Computed properties of OsFe3B4 (Pm)

The starting structure is that of FeB (Pnma), with 1/4 of the Fe replaced by Os in one ordered arrangement.

How was it computed?
VASP relaxed the cell in PBE, with PBE PAW potentials (B, Fe, Os), a 520 eV cutoff, Gaussian smearing of 0.1 eV. That geometry also served for r2SCAN (VASP). A copy was also relaxed with the machine-learned potential PET-OMat-S.

Computing times, on virtual CPUs of a shared server
Method | k-points | One run
PBE (VASP) | 10×13×7 | 3 min on 8 CPUs
r2SCAN (VASP) | 10×13×7 | 6.3 min on 12 CPUs
PET-OMat-S | n/a | 1.9 s on 1 CPU
One run is the wall time to compute the 8-atom cell from scratch, at fixed geometry with those k-points, plus any analysis of its bands, orbitals and charges, which differs between methods.

The density of states is a broadened average over interpolated bands, and can be 20% or more from the value at the Fermi level itself. Bulk OsFe3B4 was computed with parallel spins. At its relaxed geometry under PBE, one antiparallel start ends about 75 meV per magnetic atom higher, and no other order was tried.

Where are the atoms?
The crystal is monoclinic, Pm (No. 6), with a = 4.101 Å, b = 2.957 Å, c = 5.671 Å, β = 90.1°. Its sites are B 1b (0.885, 1/2, 0.025), 1a (0.122, 0, 0.961), 1a (0.376, 0, 0.473), 1b (0.604, 1/2, 0.542); Fe 1b (0.384, 1/2, 0.159), 1a (0.620, 0, 0.822), 1b (0.124, 1/2, 0.694); Os 1a (0.885, 0, 0.325).

What does the calculation predict?
Property | Method and value
Formation energy (eV/atom) | PBE gives −0.260, PET-OMat-S gives −0.244
Spin moment per atom (μB) | PBE gives 0.55, r2SCAN gives 0.75
Volume per atom (Å³) | PBE gives 8.59, PET-OMat-S gives 8.62
Bulk modulus (GPa) | PET-OMat-S gives 238
Density of states at E_F (states/eV per atom) | PBE gives 0.72, r2SCAN gives 0.53

It has no band gap in PBE, and the states at the Fermi level are mainly Fe d.

What is known of its stability?
At 0 K, PET-OMat-S finds no imaginary vibration in a supercell of 32 atoms.